Relaxed structures: Li3ScB2O6

In Li3ScB2O6, one O atom in 24 (site 3 of 3) was replaced by F or As. All runs used one cell of 48 atoms, in which the atoms and the lattice relaxed.

Li3ScB2O6 (P21/c), relaxed in r2SCAN:
{"group": "P2_1/c", "cell": {"a": 4.764, "b": 5.927, "c": 9.383, "beta": 119.83}, "sites": [["B", "4e", 0.3908, 0.1932, 0.8757], ["Li", "2a", 0, 0, 0], ["Li", "4e", 0.3128, 0.7491, 0.2965], ["O", "4e", 0.1224, 0.2358, 0.8897], ["O", "4e", 0.3073, 0.7478, 0.9966], ["O", "4e", 0.3708, 0.0833, 0.7411], ["Sc", "2c", 0, 0, 0.5]]}

Li3ScB2O6 (P21/c), relaxed in PBEsol:
{"group": "P2_1/c", "cell": {"a": 4.768, "b": 5.911, "c": 9.39, "beta": 119.88}, "sites": [["B", "4e", 0.3908, 0.1932, 0.8755], ["Li", "2a", 0, 0, 0], ["Li", "4e", 0.3126, 0.75, 0.7967], ["O", "4e", 0.1228, 0.2366, 0.8904], ["O", "4e", 0.3055, 0.7481, 0.9967], ["O", "4e", 0.3689, 0.0834, 0.74], ["Sc", "2c", 0, 0, 0.5]]}

Li3ScB2O6 (P21/c), relaxed in r2SCAN+D3(BJ):
{"group": "P2_1/c", "cell": {"a": 4.746, "b": 5.891, "c": 9.346, "beta": 119.86}, "sites": [["B", "4e", 0.392, 0.192, 0.8761], ["Li", "2a", 0, 0, 0], ["Li", "4e", 0.3127, 0.7499, 0.2961], ["O", "4e", 0.1222, 0.2351, 0.8893], ["O", "4e", 0.3056, 0.7488, 0.9953], ["O", "4e", 0.3736, 0.0812, 0.7416], ["Sc", "2c", 0, 0, 0.5]]}

F substituting for O (site 3 of 3) in Li3ScB2O6 (P21/c), 1 in 24, spin-polarized, relaxed in r2SCAN:
48
Lattice="-4.7756 5.9603 0.0063 -4.7622 -5.9495 -0.0007 0.0957 0.0046 8.2013" pbc="T T T"
Sc -4.73 -2.934 0.016
O -6.234 1.488 0.021
Sc -4.804 3.024 0.027
Li -4.732 0.032 0.141
O -1.465 1.483 0.062
Li -9.418 0.021 0.201
O -5.85 -1.391 0.933
O -1.096 -1.371 0.95
B -7.197 -1.143 1.022
B -2.445 -1.114 0.96
Li -7.193 1.485 1.665
Li -2.458 1.52 1.697
O -4.081 -3.448 1.986
O -3.061 -0.437 1.989
O -4.133 2.498 2.004
O -7.758 -0.475 2.097
Li -4.669 -1.501 2.455
Li -4.662 4.44 2.475
O -6.002 -4.33 3.143
B -4.659 -4.11 3.062
B -4.669 1.844 3.099
O -6.015 1.582 3.193
Li -2.38 -2.98 3.998
Sc -2.396 -0.031 3.969
O -3.831 -4.496 4.107
O -5.636 -1.46 4.091
Sc -7.109 0.01 4.095
O -3.835 1.495 4.147
Li -2.352 2.98 4.067
O -5.652 4.488 4.097
O -8.211 -1.564 4.984
O -3.454 -1.629 5.012
B -4.8 -1.848 5.124
B -4.791 4.131 5.117
Li -4.652 -4.361 5.772
Li -4.808 1.516 5.777
O -6.487 0.513 6.074
F -1.681 0.555 6.148
O -5.341 -2.52 6.214
O -5.306 3.49 6.229
Li -2.28 -1.736 6.457
Li -7.01 -1.47 6.512
B -6.994 1.144 7.191
O -3.563 -4.553 7.321
B -2.261 1.215 7.316
O -3.566 1.41 7.277
O -3.133 -1.505 8.084
O -7.93 -1.504 8.177

F substituting for O (site 3 of 3) in Li3ScB2O6 (P21/c), 1 in 24, spin-polarized, relaxed in PBEsol:
48
Lattice="-4.7873 5.9435 0.0051 -4.7616 -5.9229 -0.0054 0.1009 0.0069 8.2083" pbc="T T T"
Sc -4.737 -2.922 0.016
O -6.236 1.486 0.02
Sc -4.808 3.013 0.025
Li -4.77 0.027 0.066
O -1.467 1.467 0.054
Li -9.43 0.031 0.186
O -5.857 -1.382 0.922
B -7.207 -1.127 1.017
B -2.439 -1.11 0.969
O -5.877 4.571 0.951
Li -7.205 1.487 1.665
Li -2.454 1.532 1.69
O -4.111 -3.447 1.976
O -3.038 -0.46 2.04
O -4.131 2.495 1.997
O -7.762 -0.463 2.103
Li -4.69 -1.5 2.44
Li -4.667 4.434 2.48
B -4.658 -4.102 3.073
B -4.671 1.842 3.094
O -6.023 1.596 3.199
O -1.244 1.572 3.182
Li -2.366 -2.966 4.012
Sc -2.402 -0.035 3.954
O -3.813 -4.459 4.117
O -5.641 -1.458 4.083
Sc -7.112 0.017 4.094
O -3.83 1.47 4.14
Li -2.36 2.971 4.076
O -5.667 4.514 4.114
O -3.444 -1.574 5.002
O -3.451 4.362 4.985
B -4.795 -1.818 5.122
B -4.798 4.126 5.128
Li -4.639 -4.327 5.78
Li -4.815 1.519 5.769
O -6.492 0.513 6.073
F -1.682 0.578 6.122
O -5.316 -2.483 6.227
O -5.318 3.481 6.239
Li -2.288 -1.745 6.48
Li -7.011 -1.458 6.514
B -6.996 1.148 7.194
O -3.555 -4.518 7.325
B -2.264 1.211 7.308
O -3.573 1.416 7.271
O -3.144 -1.472 8.106
O -7.941 -1.482 8.177

F substituting for O (site 3 of 3) in Li3ScB2O6 (P21/c), 1 in 24, spin-polarized, relaxed in r2SCAN+D3(BJ):
48
Lattice="-4.7582 5.9209 0.0043 -4.7422 -5.9081 0.0011 0.0954 0.0019 8.1681" pbc="T T T"
Sc -4.71 -2.912 0.014
O -6.206 1.471 0.029
Sc -4.786 3.006 0.026
O -1.453 1.463 0.067
Li -9.377 0.03 0.217
Li -4.706 0.036 0.153
O -5.827 -1.379 0.936
O -1.093 -1.358 0.955
B -7.172 -1.128 1.015
B -2.439 -1.097 0.954
Li -7.165 1.481 1.658
Li -2.449 1.514 1.687
O -4.053 -3.415 1.98
O -3.063 -0.415 1.974
O -4.106 2.495 1.997
O -7.741 -0.456 2.083
Li -4.648 -1.488 2.444
Li -4.645 4.415 2.465
O -5.976 -4.301 3.124
B -4.636 -4.078 3.051
B -4.647 1.839 3.087
O -5.991 1.575 3.174
Li -2.372 -2.958 3.981
Sc -2.39 -0.031 3.953
Li -2.342 2.957 4.05
O -3.814 -4.46 4.101
O -5.617 -1.459 4.064
Sc -7.08 0.011 4.076
O -3.82 1.492 4.139
O -5.636 4.45 4.073
O -3.444 -1.618 4.998
O -3.437 4.351 4.962
B -4.787 -1.843 5.102
B -4.777 4.094 5.093
Li -4.642 -4.346 5.755
Li -4.788 1.498 5.758
O -6.452 0.498 6.048
F -1.667 0.528 6.125
O -5.333 -2.517 6.187
O -5.293 3.455 6.203
Li -2.267 -1.721 6.428
Li -6.983 -1.465 6.481
B -6.962 1.128 7.162
O -3.549 1.397 7.244
B -2.247 1.195 7.287
O -8.304 1.393 7.295
O -3.121 -1.487 8.041
O -7.898 -1.49 8.134

As substituting for O (site 3 of 3) in Li3ScB2O6 (P21/c), 1 in 24, spin-polarized, relaxed in r2SCAN:
48
Lattice="-4.743 6.0231 0.1063 -4.8302 -6.0939 -0.0775 0.0763 0.1273 8.3102" pbc="T T T"
Sc -4.819 -2.942 0.021
O -8.122 -1.582 0.027
O -6.269 1.499 0.046
Li -9.514 -0.114 0.071
Li -4.747 0.052 0.224
O -1.626 1.978 0.283
O -5.908 -1.355 0.916
O -1.127 -1.413 0.936
B -2.473 -1.166 0.937
B -7.267 -1.186 1.051
Li -7.245 1.452 1.705
Li -2.554 1.677 1.813
O -4.171 -3.462 1.974
O -3.083 -0.456 1.969
O -4.26 2.489 2.047
O -7.812 -0.551 2.161
Li -4.756 -1.518 2.469
Li -4.609 4.421 2.516
B -4.728 -4.2 3.007
O -1.222 1.552 3.134
B -4.729 1.778 3.139
O -6.064 1.488 3.268
Sc -2.323 -0.101 3.872
O -3.876 -4.541 4.048
Li -7.101 2.956 4.025
O -5.671 -1.425 4.133
O -3.838 1.388 4.131
O -5.6 4.418 4.126
Sc -7.215 -0.052 4.171
Li -2.329 2.824 4.463
O -3.428 -1.655 4.891
B -4.788 -1.744 5.134
O -3.434 4.418 5.149
B -4.784 4.124 5.221
Li -4.336 -4.017 5.748
Li -4.788 1.495 5.91
As -1.381 0.508 6.242
O -6.644 0.59 6.213
O -5.247 -2.284 6.316
O -5.311 3.42 6.296
Li -2.355 -1.799 6.521
Li -7.068 -1.405 6.664
B -7.066 1.261 7.348
O -3.656 -4.428 7.443
O -3.655 1.56 7.613
B -2.299 1.552 7.617
O -3.192 -1.471 8.215
Sc -4.76 3.162 8.367

As substituting for O (site 3 of 3) in Li3ScB2O6 (P21/c), 1 in 24, spin-polarized, relaxed in PBEsol:
48
Lattice="-4.7311 5.9877 0.1053 -4.8357 -6.072 -0.0753 0.0754 0.1245 8.3184" pbc="T T T"
Sc -4.821 -2.938 0.02
O -8.13 -1.59 0.034
Li -9.534 -0.105 0.086
Li -4.737 0.04 0.22
O -1.593 1.932 0.288
O -5.907 -1.363 0.914
O -1.13 -1.407 0.93
B -2.48 -1.162 0.939
B -7.269 -1.192 1.057
Li -7.23 1.437 1.706
Li -2.551 1.669 1.811
O -4.174 -3.455 1.965
O -3.09 -0.458 1.981
O -4.264 2.466 2.036
O -7.808 -0.562 2.177
Li -4.762 -1.518 2.474
Li -4.603 4.396 2.518
B -4.73 -4.193 3.004
O -1.218 1.524 3.129
B -4.721 1.76 3.141
O -6.057 1.458 3.278
Sc -2.323 -0.107 3.869
Li -7.087 2.927 4.041
O -3.874 -4.52 4.052
O -5.683 -1.445 4.14
O -3.821 1.38 4.135
O -5.6 4.383 4.131
Sc -7.214 -0.066 4.176
Li -2.306 2.802 4.488
O -3.429 -1.641 4.899
B -4.792 -1.739 5.147
B -4.781 4.107 5.235
O -3.429 4.403 5.157
Li -4.328 -3.995 5.753
Li -4.776 1.477 5.912
As -1.367 0.517 6.217
O -6.64 0.579 6.203
O -5.244 -2.27 6.34
O -5.304 3.4 6.316
Li -2.358 -1.774 6.535
Li -7.076 -1.414 6.677
B -7.06 1.239 7.348
O -3.668 -4.423 7.453
O -3.641 1.548 7.62
B -2.28 1.526 7.619
O -3.206 -1.464 8.223
O -6.182 1.607 8.357
Sc -4.754 3.14 8.37

As substituting for O (site 3 of 3) in Li3ScB2O6 (P21/c), 1 in 24, spin-polarized, relaxed in r2SCAN+D3(BJ):
48
Lattice="-4.719 5.9768 0.1056 -4.8101 -6.0504 -0.0782 0.0771 0.1269 8.2764" pbc="T T T"
Sc -4.797 -2.916 0.023
O -8.085 -1.569 0.017
Li -9.477 -0.093 0.096
O -6.231 1.473 0.053
Li -4.713 0.058 0.243
O -1.6 1.938 0.287
O -1.123 -1.392 0.943
O -5.882 -1.344 0.923
B -2.466 -1.145 0.93
B -7.239 -1.173 1.046
Li -7.21 1.441 1.697
Li -2.544 1.665 1.802
O -4.136 -3.424 1.971
O -3.088 -0.431 1.952
O -4.233 2.477 2.037
O -7.794 -0.536 2.148
Li -4.732 -1.501 2.459
Li -4.586 4.388 2.503
B -4.703 -4.16 2.998
O -1.216 1.551 3.117
B -4.704 1.767 3.127
O -6.036 1.47 3.248
Sc -2.31 -0.097 3.853
O -3.861 -4.5 4.043
Li -7.072 2.931 4
O -5.657 -1.44 4.103
O -3.818 1.381 4.124
O -5.577 4.37 4.097
Sc -7.186 -0.056 4.155
Li -2.305 2.813 4.441
O -3.418 -1.641 4.869
B -4.775 -1.736 5.11
O -3.421 4.374 5.132
B -4.768 4.078 5.196
Li -4.316 -3.983 5.733
Li -4.758 1.466 5.889
As -1.351 0.484 6.213
O -6.604 0.57 6.186
O -5.234 -2.268 6.294
O -5.302 3.371 6.264
Li -2.353 -1.801 6.485
Li -7.039 -1.401 6.633
B -7.023 1.24 7.32
O -3.634 -4.395 7.413
O -3.628 1.548 7.572
B -2.274 1.529 7.579
O -3.174 -1.449 8.167
Sc -4.737 3.144 8.325
